Relaxed structures: Y2Ni4ZnAs3

One point defect at a time was put into Y2Ni4ZnAs3: Ni vacancy (site 3 of 3); Y vacancy; Ni interstitial. The perfect cell has 30 atoms. Its lattice was held, and the atoms relaxed.

Y2Ni4ZnAs3 (P-4m2), relaxed in r2SCAN+rVV10:
{"group": "P-4m2", "cell": {"a": 3.984, "c": 9.695}, "sites": [["As", "1d", 0, 0, 0.5], ["As", "2g", 0, 0.5, 0.1336], ["Ni", "1a", 0, 0, 0], ["Ni", "1b", 0.5, 0.5, 0], ["Ni", "2g", 0, 0.5, 0.3688], ["Y", "2g", 0, 0.5, 0.7535], ["Zn", "1c", 0.5, 0.5, 0.5]]}

A neutral Ni vacancy (site 3 of 3) in Y2Ni4ZnAs3 (P-4m2), 30-atom cell, relaxed in r2SCAN:
29
Lattice="3.9969 3.9969 0 -7.9938 3.9969 0 0 0 9.7306" pbc="T T T"
As -5.992 4.001 1.295
As -2.002 3.993 1.295
As 1.998 3.997 1.313
Y 0 1.998 2.314
Y -3.994 5.996 2.429
Y -0.003 5.994 2.429
Ni -5.994 4.039 3.594
Ni -2 3.955 3.594
Ni 1.998 3.997 3.63
As -3.997 3.997 4.846
As -7.981 4.007 4.852
As -0.012 3.986 4.852
Zn -1.998 5.995 4.883
Zn -1.746 1.996 4.973
Zn 1.746 2.001 4.973
Ni -3.879 1.998 6.092
Ni -4.115 5.996 6.092
Y -6.014 3.977 7.324
Y -1.98 4.016 7.324
Y 1.998 3.997 7.35
As -3.994 2.019 8.407
As 0 1.998 8.395
As -4 5.975 8.407
Ni -2.009 1.984 9.72
Ni 2.009 2.012 9.72
Ni -3.997 3.997 9.724
Ni 0.01 4.016 9.724
Ni -1.998 5.995 9.726
Ni -4.007 7.975 9.724

A neutral Ni vacancy (site 3 of 3) in Y2Ni4ZnAs3 (P-4m2), 30-atom cell, relaxed in PBEsol:
29
Lattice="3.9659 3.9659 0 -7.9318 3.9659 0 0 0 9.6886" pbc="T T T"
Ni -1.983 5.949 0
As -5.949 3.973 1.289
As -1.983 3.958 1.289
As 1.983 3.966 1.306
Y 0 1.983 2.31
Y -3.963 5.95 2.409
Y -0.003 5.948 2.409
Ni -1.983 3.918 3.576
Ni -5.949 4.014 3.576
Ni 1.983 3.966 3.61
As 0.01 0.011 4.839
As -3.966 3.966 4.828
As -0.01 3.955 4.839
Zn -1.983 5.949 4.858
Zn -1.722 1.979 4.975
Zn 1.722 1.987 4.975
Ni -3.854 1.982 6.072
Ni -4.078 5.95 6.072
Y -5.96 3.941 7.299
Y -1.972 3.991 7.299
Y 1.983 3.966 7.323
As 0 1.983 8.311
As -3.962 1.999 8.374
As -3.97 5.933 8.374
Ni -1.978 1.969 9.67
Ni 1.978 1.996 9.67
Ni -3.966 3.966 9.687
Ni 0.011 3.967 9.672
Ni 3.955 3.965 9.672

A neutral Ni vacancy (site 3 of 3) in Y2Ni4ZnAs3 (P-4m2), 30-atom cell, relaxed in r2SCAN+rVV10:
29
Lattice="3.9838 3.9838 0 -7.9676 3.9838 0 0 0 9.6948" pbc="T T T"
As -5.973 3.988 1.291
As -1.995 3.979 1.291
As 1.992 3.984 1.309
Y 0 1.992 2.309
Y -3.981 5.978 2.422
Y -0.003 5.974 2.422
Ni -1.993 3.94 3.583
Ni -5.974 4.028 3.583
Ni 1.992 3.984 3.618
As 0.012 0.014 4.839
As -3.984 3.984 4.828
As -0.012 3.97 4.839
Zn -1.992 5.976 4.864
Zn -1.736 1.989 4.96
Zn 1.736 1.995 4.96
Ni -3.866 1.991 6.068
Ni -4.101 5.976 6.068
Y -5.993 3.963 7.294
Y -1.974 4.005 7.294
Y 1.992 3.984 7.32
As 0 1.992 8.35
As -3.981 2.012 8.376
As -3.987 5.956 8.376
Ni -1.999 1.978 9.682
Ni 1.999 2.006 9.682
Ni -3.984 3.984 9.689
Ni 0.01 3.999 9.685
Ni -1.992 5.976 9.69
Ni -3.994 7.952 9.685

A neutral Y vacancy in Y2Ni4ZnAs3 (P-4m2), 30-atom cell, relaxed in r2SCAN:
29
Lattice="3.9969 3.9969 0 -7.9938 3.9969 0 0 0 9.7306" pbc="T T T"
Ni -2.016 1.971 0.026
Ni 2.016 2.026 0.026
Ni 0.034 4.023 0.005
Ni 3.963 3.971 0.005
As -6.014 4.01 1.288
As -1.98 3.984 1.288
As 1.998 3.997 1.334
Y -3.993 6.019 2.395
Y -0.003 5.971 2.395
Ni -5.969 3.966 3.576
Ni -2.025 4.027 3.576
Ni 1.998 3.997 3.62
As 0.014 0.026 4.833
Zn -1.941 2.022 4.848
Zn 1.941 1.975 4.848
As -0.014 3.97 4.833
As -3.997 3.997 4.864
Zn -1.998 5.995 4.894
Ni -3.978 1.989 6.123
Ni -4.016 6.005 6.123
Ni 0 1.998 6.197
Y -6.002 3.994 7.333
Y -1.992 4 7.333
Y 1.998 3.997 7.296
As -3.99 2.002 8.425
As -4.004 5.992 8.425
As 0 1.998 8.478
Ni -3.997 3.997 9.728
Ni -1.998 5.995 9.724

A neutral Y vacancy in Y2Ni4ZnAs3 (P-4m2), 30-atom cell, relaxed in PBEsol:
29
Lattice="3.9659 3.9659 0 -7.9318 3.9659 0 0 0 9.6886" pbc="T T T"
Ni -2.003 1.959 0.018
Ni 2.003 2.007 0.018
Ni 3.935 3.938 0.002
Ni -3.966 3.966 0.001
Ni 0.03 3.994 0.002
As -1.958 3.947 1.283
As -5.973 3.984 1.283
As 1.983 3.966 1.325
Y -0.006 5.933 2.385
Y -3.96 5.965 2.385
Ni -5.924 3.937 3.555
Ni -2.008 3.995 3.555
Ni 1.983 3.966 3.591
As 0.011 0.026 4.812
Zn -1.934 2.003 4.83
Zn 1.934 1.963 4.83
As -0.011 3.94 4.812
As -3.966 3.966 4.847
Zn -1.983 5.949 4.874
Ni 0.017 5.939 6.106
Ni -3.982 5.958 6.106
Ni 0 1.983 6.175
Y -5.955 3.964 7.303
Y -1.976 3.968 7.303
Y 1.983 3.966 7.269
As -3.962 1.989 8.388
As 0 1.983 8.442
As -3.969 5.943 8.388
Ni -1.983 5.949 9.685

A neutral Y vacancy in Y2Ni4ZnAs3 (P-4m2), 30-atom cell, relaxed in r2SCAN+rVV10:
29
Lattice="3.9838 3.9838 0 -7.9676 3.9838 0 0 0 9.6948" pbc="T T T"
Ni -2.008 1.965 0.026
Ni 2.008 2.019 0.026
Ni 0.034 4.009 0.006
Ni 3.95 3.958 0.006
As -5.996 3.999 1.285
As -1.971 3.969 1.285
As 1.992 3.984 1.332
Y -3.98 5.998 2.39
Y -0.004 5.954 2.39
Ni -5.95 3.955 3.564
Ni -2.017 4.013 3.564
Ni 1.992 3.984 3.606
As 0.014 0.029 4.814
Zn -1.934 2.014 4.828
Zn 1.934 1.97 4.828
As -3.984 3.984 4.846
As -0.014 3.955 4.814
Zn -1.992 5.976 4.876
Ni -3.963 1.982 6.098
Ni -4.004 5.986 6.098
Ni 0 1.992 6.175
Y -5.982 3.981 7.303
Y -1.986 3.987 7.303
Y 1.992 3.984 7.267
As -3.977 1.995 8.392
As 0 1.992 8.447
As -3.991 5.972 8.392
Ni -3.984 3.984 9.693
Ni -1.992 5.976 9.688

A neutral Ni interstitial in Y2Ni4ZnAs3 (P-4m2), 30-atom cell, relaxed in r2SCAN:
31
Lattice="3.9969 3.9969 0 -7.9938 3.9969 0 0 0 9.7306" pbc="T T T"
Ni 0 0 0.012
Ni -2.028 1.973 0.01
Ni -1.969 6.021 0.01
Ni 1.998 1.998 0.119
As -1.998 3.997 1.213
As -6.001 3.988 1.339
As 2.004 4.006 1.339
Y -3.997 1.998 2.375
Y 0.008 1.999 2.396
Y -4.004 5.995 2.396
Ni -1.998 3.997 3.442
Ni -5.984 3.998 3.629
Ni 1.987 3.995 3.629
As 0 0 4.84
Zn -1.987 2.081 4.775
As -3.945 3.987 4.797
As -0.052 4.007 4.797
Zn -2.01 5.913 4.775
Zn 1.998 1.998 4.938
Ni -3.997 1.998 6.075
Ni -0.046 2.054 6.132
Ni -3.951 5.94 6.132
Y -5.999 3.654 7.17
Y 2.002 4.34 7.17
Y -1.998 3.997 7.338
Ni 1.998 1.998 7.452
As -3.997 1.998 8.422
As -0.029 2.026 8.484
As -3.968 5.968 8.484
Ni -4.031 3.979 9.721
Ni 0.035 4.015 9.721

A neutral Ni interstitial in Y2Ni4ZnAs3 (P-4m2), 30-atom cell, relaxed in PBEsol:
31
Lattice="3.9659 3.9659 0 -7.9318 3.9659 0 0 0 9.6886" pbc="T T T"
Ni 0 0 0.001
Ni -2.01 1.961 0.013
Ni -1.956 5.971 0.013
Ni 1.983 1.983 0.106
As -1.983 3.966 1.214
As -5.958 3.959 1.328
As 1.993 3.973 1.328
Y -3.966 1.983 2.362
Y 0.007 1.983 2.385
Y -3.973 5.949 2.385
Ni -1.983 3.966 3.431
Ni -5.941 3.972 3.6
Ni 1.975 3.96 3.6
As 0 0 4.824
Zn -1.978 2.054 4.754
As -3.919 3.953 4.777
As -0.047 3.979 4.777
Zn -1.988 5.878 4.754
Zn 1.983 1.983 4.909
Ni -3.966 1.983 6.066
Ni -0.05 2.039 6.106
Ni -3.916 5.893 6.106
Y -5.952 3.619 7.158
Y 1.986 4.313 7.158
Y -1.983 3.966 7.307
Ni 1.983 1.983 7.403
As -3.966 1.983 8.39
As -0.031 2.016 8.446
As -3.935 5.916 8.446
Ni -3.999 3.946 9.684
Ni 0.033 3.986 9.684

A neutral Ni interstitial in Y2Ni4ZnAs3 (P-4m2), 30-atom cell, relaxed in r2SCAN+rVV10:
31
Lattice="3.9838 3.9838 0 -7.9676 3.9838 0 0 0 9.6948" pbc="T T T"
Ni 0 0 0.009
Ni -2.02 1.966 0.01
Ni -1.963 6.001 0.01
Ni 1.992 1.992 0.116
As -1.992 3.984 1.21
As -5.983 3.975 1.335
As 1.999 3.993 1.335
Y -3.984 1.992 2.368
Y 0.008 1.993 2.389
Y -3.991 5.975 2.389
Ni -1.992 3.984 3.432
Ni -5.965 3.986 3.616
Ni 1.981 3.982 3.616
As 0 0 4.824
Zn -1.982 2.072 4.758
As -3.933 3.974 4.78
As -0.051 3.994 4.78
Zn -2.002 5.896 4.758
Zn 1.992 1.992 4.916
Ni -3.984 1.992 6.054
Ni -0.046 2.046 6.108
Ni -3.938 5.922 6.108
Y -5.979 3.643 7.146
Y 1.995 4.324 7.146
Y -1.992 3.984 7.309
Ni 1.992 1.992 7.42
As -3.984 1.992 8.391
As -0.03 2.02 8.451
As -3.954 5.947 8.451
Ni -4.02 3.966 9.686
Ni 0.036 4.002 9.686
